Relaxed structures: Ga2AlB3N6

In Ga2AlB3N6, every Al atom was replaced by Sc, In or Sb. Each began in the structure of Ga2AlB3N6, and the atoms and the lattice relaxed within its symmetry.

Ga2SbB3N6 (P3m1), held on the lattice of Ga2AlB3N6, relaxed in PBE (Quantum ESPRESSO):
{"group": "P3m1", "cell": {"a": 2.886, "c": 14.369}, "sites": [["B", "1a", 0, 0, 0.8281], ["B", "1c", "2/3", "1/3", 0.6913], ["B", "1c", "2/3", "1/3", 0.9634], ["Ga", "1a", 0, 0, 0.5304], ["Ga", "1c", "2/3", "1/3", 0.3515], ["N", "1a", 0, 0, 0.301], ["N", "1a", 0, 0, 0.6599], ["N", "1a", 0, 0, 0.9316], ["N", "1c", "2/3", "1/3", 0.064], ["N", "1c", "2/3", "1/3", 0.479], ["N", "1c", "2/3", "1/3", 0.795], ["Sb", "1a", 0, 0, 0.1547]]}
